Relaxed structures: ZrSn2S5Se

In ZrSn2S5Se, every Sn atom was replaced by Ti, V, W or Pt. Each began in the structure of ZrSn2S5Se, and the atoms and the lattice relaxed within its symmetry.

ZrSn2S5Se (Cm), relaxed in SCAN+rVV10 (VASP):
{"group": "Cm", "cell": {"a": 13.671, "b": 3.684, "c": 8.831, "beta": 105.45}, "sites": [["S", "2a", 0.0334, 0, 0.3095], ["S", "2a", 0.1984, 0.5, 0.634], ["S", "2a", 0.3039, 0, 0.3645], ["S", "2a", 0.3614, 0, 0.9704], ["S", "2a", 0.4672, 0.5, 0.7006], ["Se", "2a", 0.1407, 0.5, 0.0189], ["Sn", "2a", 0.1683, 0.5, 0.3304], ["Sn", "2a", 0.3335, 0, 0.6641], ["Zr", "2a", 0.4932, 0.5, 0.0076]]}

ZrSn2S5Se (Cm), relaxed in LDA (SIESTA):
{"group": "Cm", "cell": {"a": 13.144, "b": 3.657, "c": 8.635, "beta": 103.56}, "sites": [["S", "2a", 0.0289, 0, 0.3161], ["S", "2a", 0.1964, 0.5, 0.6347], ["S", "2a", 0.3121, 0, 0.3554], ["S", "2a", 0.3531, 0, 0.9747], ["S", "2a", 0.4767, 0.5, 0.7065], ["Se", "2a", 0.1381, 0.5, 0.01], ["Sn", "2a", 0.1707, 0.5, 0.3262], ["Sn", "2a", 0.3377, 0, 0.6603], ["Zr", "2a", 0.4864, 0.5, 0.016]]}

ZrTi2S5Se (Cm), relaxed in r2SCAN+rVV10 (our DFT code):
{"group": "Cm", "cell": {"a": 13.337, "b": 3.525, "c": 8.432, "beta": 106.42}, "sites": [["S", "2a", 0.0366, 0, 0.3151], ["S", "2a", 0.2005, 0.5, 0.6374], ["S", "2a", 0.2985, 0, 0.3661], ["S", "2a", 0.3569, 0, 0.9606], ["S", "2a", 0.4616, 0.5, 0.6849], ["Se", "2a", 0.1505, 0.5, 0.0315], ["Ti", "2a", 0.1673, 0.5, 0.3448], ["Ti", "2a", 0.3318, 0, 0.6589], ["Zr", "2a", 0.4963, 0.5, 0.0007]]}

ZrTi2S5Se (Cm), relaxed in rVV10 (our DFT code):
{"group": "Cm", "cell": {"a": 13.34, "b": 3.554, "c": 8.447, "beta": 105.73}, "sites": [["S", "2a", 0.0351, 0, 0.3168], ["S", "2a", 0.1996, 0.5, 0.6393], ["S", "2a", 0.2994, 0, 0.3641], ["S", "2a", 0.356, 0, 0.962], ["S", "2a", 0.463, 0.5, 0.6834], ["Se", "2a", 0.1521, 0.5, 0.0293], ["Ti", "2a", 0.1667, 0.5, 0.3465], ["Ti", "2a", 0.3324, 0, 0.6574], ["Zr", "2a", 0.4958, 0.5, 0.0012]]}

ZrV2S5Se (Cm), spin-polarized, relaxed in r2SCAN+rVV10 (our DFT code):
{"group": "Cm", "cell": {"a": 13.393, "b": 3.4, "c": 8.35, "beta": 108.14}, "sites": [["S", "2a", 0.0417, 0, 0.3213], ["S", "2a", 0.1998, 0.5, 0.6411], ["S", "2a", 0.3, 0, 0.3629], ["S", "2a", 0.3545, 0, 0.9593], ["S", "2a", 0.4578, 0.5, 0.6796], ["Se", "2a", 0.1527, 0.5, 0.0336], ["V", "2a", 0.1716, 0.5, 0.3559], ["V", "2a", 0.3272, 0, 0.6469], ["Zr", "2a", 0.4946, 0.5, 0.9993]]}

ZrV2S5Se (Cm), spin-polarized, relaxed in rVV10 (our DFT code):
{"group": "Cm", "cell": {"a": 13.41, "b": 3.436, "c": 8.352, "beta": 107.44}, "sites": [["S", "2a", 0.0408, 0, 0.3234], ["S", "2a", 0.1991, 0.5, 0.6429], ["S", "2a", 0.3008, 0, 0.3612], ["S", "2a", 0.3539, 0, 0.9615], ["S", "2a", 0.4587, 0.5, 0.6777], ["Se", "2a", 0.154, 0.5, 0.0312], ["V", "2a", 0.1714, 0.5, 0.3563], ["V", "2a", 0.327, 0, 0.6462], ["Zr", "2a", 0.4943, 0.5, 0.9996]]}

ZrW2S5Se (Cm), relaxed in r2SCAN+rVV10 (our DFT code):
{"group": "Cm", "cell": {"a": 13.523, "b": 3.341, "c": 8.603, "beta": 110.17}, "sites": [["S", "2a", 0.0453, 0, 0.3173], ["S", "2a", 0.1488, 0.5, 0.0459], ["S", "2a", 0.1863, 0.5, 0.6433], ["S", "2a", 0.3131, 0, 0.3509], ["S", "2a", 0.4532, 0.5, 0.6839], ["Se", "2a", 0.3464, 0, 0.9593], ["W", "2a", 0.1885, 0.5, 0.3676], ["W", "2a", 0.3105, 0, 0.6268], ["Zr", "2a", 0.0078, 0, 0.005]]}

ZrW2S5Se (Cm), relaxed in rVV10 (our DFT code):
{"group": "Cm", "cell": {"a": 13.557, "b": 3.381, "c": 8.625, "beta": 109.38}, "sites": [["S", "2a", 0.044, 0, 0.3185], ["S", "2a", 0.149, 0.5, 0.0424], ["S", "2a", 0.1852, 0.5, 0.6452], ["S", "2a", 0.3143, 0, 0.3484], ["S", "2a", 0.4546, 0.5, 0.6833], ["Se", "2a", 0.3455, 0, 0.9629], ["W", "2a", 0.1881, 0.5, 0.3665], ["W", "2a", 0.311, 0, 0.6271], ["Zr", "2a", 0.0083, 0, 0.0057]]}

ZrPt2S5Se (Cm), relaxed in rVV10 (our DFT code):
{"group": "Cm", "cell": {"a": 13.579, "b": 3.648, "c": 8.242, "beta": 105.3}, "sites": [["Pt", "2a", 0.1729, 0.5, 0.3354], ["Pt", "2a", 0.3361, 0, 0.6776], ["S", "2a", 0.052, 0, 0.3146], ["S", "2a", 0.2129, 0.5, 0.6433], ["S", "2a", 0.296, 0, 0.3736], ["S", "2a", 0.3541, 0, 0.9923], ["S", "2a", 0.4575, 0.5, 0.6681], ["Se", "2a", 0.1371, 0.5, 0.0133], ["Zr", "2a", 0.4814, 0.5, 0.9817]]}

ZrPt2S5Se (Cm), relaxed in SCAN+rVV10 (VASP):
{"group": "Cm", "cell": {"a": 13.686, "b": 3.579, "c": 8.322, "beta": 108.09}, "sites": [["Pt", "2a", 0.1637, 0.5, 0.3249], ["Pt", "2a", 0.3276, 0, 0.6624], ["S", "2a", 0.0459, 0, 0.3291], ["S", "2a", 0.1456, 0.5, 0.0202], ["S", "2a", 0.208, 0.5, 0.6214], ["S", "2a", 0.2836, 0, 0.3626], ["S", "2a", 0.4459, 0.5, 0.6854], ["Se", "2a", 0.3628, 0, 0.9766], ["Zr", "2a", 0.0169, 0, 0.0174]]}

ZrPt2S5Se (Cm), relaxed in LDA (SIESTA):
{"group": "Cm", "cell": {"a": 13.236, "b": 3.555, "c": 7.903, "beta": 104.89}, "sites": [["Pt", "2a", 0.1753, 0.5, 0.3354], ["Pt", "2a", 0.3369, 0, 0.6827], ["S", "2a", 0.055, 0, 0.3171], ["S", "2a", 0.2133, 0.5, 0.6476], ["S", "2a", 0.2978, 0, 0.3721], ["S", "2a", 0.3516, 0, 0.0015], ["S", "2a", 0.4558, 0.5, 0.6596], ["Se", "2a", 0.1358, 0.5, 0.006], ["Zr", "2a", 0.4784, 0.5, 0.9781]]}

ZrTi2S5Se (Cm), held on the lattice of ZrSn2S5Se, relaxed in r2SCAN+rVV10 (our DFT code):
{"group": "Cm", "cell": {"a": 13.639, "b": 3.684, "c": 8.833, "beta": 105.39}, "sites": [["S", "2a", 0.0404, 0, 0.3069], ["S", "2a", 0.2045, 0.5, 0.6295], ["S", "2a", 0.2941, 0, 0.3747], ["S", "2a", 0.3623, 0, 0.9513], ["S", "2a", 0.4573, 0.5, 0.6917], ["Se", "2a", 0.1462, 0.5, 0.0414], ["Ti", "2a", 0.1657, 0.5, 0.3486], ["Ti", "2a", 0.3332, 0, 0.6557], ["Zr", "2a", 0.4963, 0.5, 0.0003]]}

ZrTi2S5Se (Cm), held on the lattice of ZrSn2S5Se, relaxed in rVV10 (our DFT code):
{"group": "Cm", "cell": {"a": 13.561, "b": 3.748, "c": 8.862, "beta": 103.75}, "sites": [["S", "2a", 0.0394, 0, 0.3089], ["S", "2a", 0.2031, 0.5, 0.6309], ["S", "2a", 0.2957, 0, 0.3735], ["S", "2a", 0.3621, 0, 0.9529], ["S", "2a", 0.4583, 0.5, 0.6899], ["Se", "2a", 0.1478, 0.5, 0.0403], ["Ti", "2a", 0.1638, 0.5, 0.3522], ["Ti", "2a", 0.3344, 0, 0.6512], ["Zr", "2a", 0.4954, 0.5, 0.0003]]}
